Relaxed structures: CaPtP

One point defect at a time was put into CaPtP: P vacancy; Ca vacancy; Pt vacancy. The perfect cell has 54 atoms. Its lattice was held, and the atoms relaxed.

CaPtP (P-3m1), relaxed in r2SCAN:
{"group": "P-3m1", "cell": {"a": 4.029, "c": 8.521}, "sites": [["Ca", "1a", 0, 0, 0], ["Ca", "1b", 0, 0, 0.5], ["P", "2d", "1/3", "2/3", 0.7499], ["Pt", "2d", "1/3", "2/3", 0.2499]]}

CaPtP (P-3m1), relaxed in PBEsol:
{"group": "P-3m1", "cell": {"a": 4.01, "c": 8.428}, "sites": [["Ca", "1a", 0, 0, 0], ["Ca", "1b", 0, 0, 0.5], ["P", "2d", "1/3", "2/3", 0.7499], ["Pt", "2d", "1/3", "2/3", 0.2499]]}

A neutral P vacancy in CaPtP (P-3m1), 54-atom cell, relaxed in r2SCAN:
{"group": "R3m", "cell": {"a": 12.086, "c": 25.564}, "sites": [["Ca", "9b", 0.2194, 0.4389, 0.4457], ["Ca", "9b", 0.2195, 0.439, 0.6098], ["Ca", "9b", 0.2206, 0.4412, 0.1104], ["Ca", "9b", 0.2208, 0.4416, 0.2786], ["Ca", "9b", 0.2218, 0.4437, 0.9426], ["Ca", "9b", 0.2221, 0.4443, 0.7794], ["P", "3a", 0, 0, 0.1946], ["P", "3a", 0, 0, 0.8611], ["P", "9b", 0.1108, 0.2215, 0.0269], ["P", "9b", 0.111, 0.222, 0.6952], ["P", "9b", 0.1111, 0.2222, 0.3612], ["P", "18c", 0.0056, 0.3275, 0.5278], ["Pt", "3a", 0, 0, 0.0271], ["Pt", "3a", 0, 0, 0.3616], ["Pt", "3a", 0, 0, 0.6947], ["Pt", "9b", 0.079, 0.1579, 0.5278], ["Pt", "9b", 0.1079, 0.5539, 0.8611], ["Pt", "9b", 0.1109, 0.2217, 0.861], ["Pt", "18c", 0.0004, 0.3337, 0.6944]]}

A neutral P vacancy in CaPtP (P-3m1), 54-atom cell, relaxed in PBEsol:
{"group": "R3m", "cell": {"a": 12.031, "c": 25.283}, "sites": [["Ca", "9b", 0.2192, 0.4384, 0.7791], ["Ca", "9b", 0.2193, 0.4387, 0.9433], ["Ca", "9b", 0.2209, 0.4418, 0.4435], ["Ca", "9b", 0.2212, 0.4423, 0.6121], ["Ca", "9b", 0.2218, 0.4436, 0.276], ["Ca", "9b", 0.2221, 0.4442, 0.1127], ["P", "3a", 0, 0, 0.1945], ["P", "3a", 0, 0, 0.5278], ["P", "9b", 0.1107, 0.2215, 0.3601], ["P", "9b", 0.111, 0.2221, 0.0289], ["P", "9b", 0.1111, 0.5555, 0.361], ["P", "18c", 0.006, 0.327, 0.8612], ["Pt", "3a", 0, 0, 0.0285], ["Pt", "3a", 0, 0, 0.3605], ["Pt", "3a", 0, 0, 0.6944], ["Pt", "9b", 0.0802, 0.1604, 0.8611], ["Pt", "9b", 0.1078, 0.5539, 0.1944], ["Pt", "9b", 0.111, 0.5555, 0.861], ["Pt", "18c", 0, 0.333, 0.3611]]}

A neutral Ca vacancy in CaPtP (P-3m1), 54-atom cell, relaxed in r2SCAN:
{"group": "R-3m", "cell": {"a": 12.086, "c": 25.564}, "sites": [["Ca", "3b", 0, 0, 0.5], ["Ca", "6c", 0, 0, 0.1699], ["Ca", "6c", 0, 0, 0.3334], ["Ca", "18f", 0, 0.331, 0], ["Ca", "18g", 0, 0.3363, 0.5], ["P", "18h", 0.0962, 0.5481, 0.4131], ["P", "18h", 0.0985, 0.5492, 0.7553], ["P", "18h", 0.103, 0.5515, 0.0808], ["Pt", "18h", 0.1014, 0.2028, 0.9188], ["Pt", "18h", 0.106, 0.2121, 0.5819], ["Pt", "18h", 0.1061, 0.2123, 0.2497]]}

A neutral Ca vacancy in CaPtP (P-3m1), 54-atom cell, relaxed in PBEsol:
{"group": "R-3m", "cell": {"a": 12.031, "c": 25.283}, "sites": [["Ca", "3b", 0, 0, 0.5], ["Ca", "6c", 0, 0, 0.1694], ["Ca", "6c", 0, 0, 0.3335], ["Ca", "18f", 0, 0.3313, 0], ["Ca", "18g", 0, 0.3362, 0.5], ["P", "18h", 0.1048, 0.5524, 0.4136], ["P", "18h", 0.1055, 0.5528, 0.7533], ["P", "18h", 0.1093, 0.5546, 0.0829], ["Pt", "18h", 0.1065, 0.213, 0.9173], ["Pt", "18h", 0.1096, 0.2191, 0.2498], ["Pt", "18h", 0.1096, 0.2192, 0.5824]]}

A neutral Pt vacancy in CaPtP (P-3m1), 54-atom cell, relaxed in r2SCAN:
{"group": "R3m", "cell": {"a": 12.086, "c": 25.564}, "sites": [["Ca", "9b", 0.2189, 0.1095, 0.6128], ["Ca", "9b", 0.2193, 0.1096, 0.7763], ["Ca", "9b", 0.2213, 0.4427, 0.1123], ["Ca", "9b", 0.2214, 0.1107, 0.1105], ["Ca", "9b", 0.2216, 0.4432, 0.9435], ["Ca", "9b", 0.2222, 0.1111, 0.9447], ["P", "3a", 0, 0, 0.1933], ["P", "3a", 0, 0, 0.5325], ["P", "3a", 0, 0, 0.8572], ["P", "9b", 0.1042, 0.5521, 0.3611], ["P", "9b", 0.1088, 0.2176, 0.3613], ["P", "9b", 0.1101, 0.5551, 0.6941], ["P", "18c", 0.0004, 0.3336, 0.5278], ["Pt", "3a", 0, 0, 0.0273], ["Pt", "3a", 0, 0, 0.3618], ["Pt", "9b", 0.1101, 0.555, 0.8616], ["Pt", "9b", 0.111, 0.222, 0.8608], ["Pt", "9b", 0.111, 0.5555, 0.1944], ["Pt", "18c", 0.0012, 0.3381, 0.0278]]}

A neutral Pt vacancy in CaPtP (P-3m1), 54-atom cell, relaxed in PBEsol:
{"group": "R3m", "cell": {"a": 12.031, "c": 25.283}, "sites": [["Ca", "9b", 0.2186, 0.1093, 0.9462], ["Ca", "9b", 0.2189, 0.1095, 0.1096], ["Ca", "9b", 0.2214, 0.4429, 0.4455], ["Ca", "9b", 0.2216, 0.4432, 0.2769], ["Ca", "9b", 0.2219, 0.111, 0.4439], ["Ca", "9b", 0.2221, 0.4442, 0.9447], ["P", "3a", 0, 0, 0.1911], ["P", "3a", 0, 0, 0.5266], ["P", "3a", 0, 0, 0.8653], ["P", "9b", 0.1064, 0.5532, 0.6945], ["P", "9b", 0.1091, 0.2182, 0.6946], ["P", "9b", 0.1101, 0.555, 0.0273], ["P", "18c", 0.0003, 0.3334, 0.8611], ["Pt", "3a", 0, 0, 0.3609], ["Pt", "3a", 0, 0, 0.695], ["Pt", "9b", 0.1104, 0.5552, 0.1949], ["Pt", "9b", 0.111, 0.2219, 0.1941], ["Pt", "9b", 0.1111, 0.2222, 0.8611], ["Pt", "18c", 0.0009, 0.3374, 0.3612]]}
